Relaxed structures: SnSi3C2Ge2

In SnSi3C2Ge2 at 5 GPa, every Sn atom was replaced by Zr, Ta or Pb. Each began in the structure of SnSi3C2Ge2, and the atoms and the lattice relaxed at 5 GPa within its symmetry.

ZrSi3C2Ge2 (Cmm2), at 5 GPa, relaxed in r2SCAN (VASP):
{"group": "Cmm2", "cell": {"a": 6.094, "b": 7.42, "c": 5.509}, "sites": [["C", "4e", 0, 0.2243, 0.4972], ["Ge", "4d", 0.2481, 0, 0.0376], ["Si", "2a", 0, 0, 0.6642], ["Si", "4c", 0.25, 0.25, 0.3071], ["Zr", "2b", 0, 0.5, 0.6519]]}

ZrSi3C2Ge2 (Cmm2), at 5 GPa, relaxed in PBEsol (GPAW):
{"group": "Cmm2", "cell": {"a": 6.053, "b": 7.433, "c": 5.494}, "sites": [["C", "4e", 0, 0.2233, 0.501], ["Ge", "4d", 0.2474, 0.5, 0.0359], ["Si", "2a", 0, 0, 0.6656], ["Si", "4c", 0.25, 0.25, 0.3088], ["Zr", "2b", 0, 0.5, 0.6432]]}

TaSi3C2Ge2 (Cmm2), at 5 GPa, relaxed in r2SCAN (VASP):
{"group": "Cmm2", "cell": {"a": 6.621, "b": 7.457, "c": 4.737}, "sites": [["C", "4e", 0, 0.2145, 0.5333], ["Ge", "4d", 0.2035, 0.5, 0.0096], ["Si", "2a", 0, 0, 0.7244], ["Si", "4c", 0.25, 0.25, 0.3355], ["Ta", "2b", 0, 0.5, 0.5188]]}

TaSi3C2Ge2 (Cmm2), at 5 GPa, relaxed in PBEsol (GPAW):
{"group": "Cmm2", "cell": {"a": 6.624, "b": 7.453, "c": 4.723}, "sites": [["C", "4e", 0, 0.2152, 0.5363], ["Ge", "4d", 0.2009, 0.5, 0.0061], ["Si", "2a", 0, 0, 0.7259], ["Si", "4c", 0.25, 0.25, 0.338], ["Ta", "2b", 0, 0.5, 0.5134]]}

PbSi3C2Ge2 (Cmm2), at 5 GPa, relaxed in r2SCAN (VASP):
{"group": "Cmm2", "cell": {"a": 6.256, "b": 7.803, "c": 5.284}, "sites": [["C", "4e", 0, 0.2007, 0.4891], ["Ge", "4d", 0.2373, 0.5, 0.0476], ["Pb", "2b", 0, 0.5, 0.631], ["Si", "2a", 0, 0, 0.6882], ["Si", "4c", 0.25, 0.25, 0.3036]]}

PbSi3C2Ge2 (Cmm2), at 5 GPa, relaxed in PBEsol (GPAW):
{"group": "Cmm2", "cell": {"a": 6.209, "b": 7.825, "c": 5.285}, "sites": [["C", "4e", 0, 0.2009, 0.4917], ["Ge", "4d", 0.2331, 0.5, 0.0481], ["Pb", "2b", 0, 0.5, 0.6233], ["Si", "2a", 0, 0, 0.6885], ["Si", "4c", 0.25, 0.25, 0.3042]]}
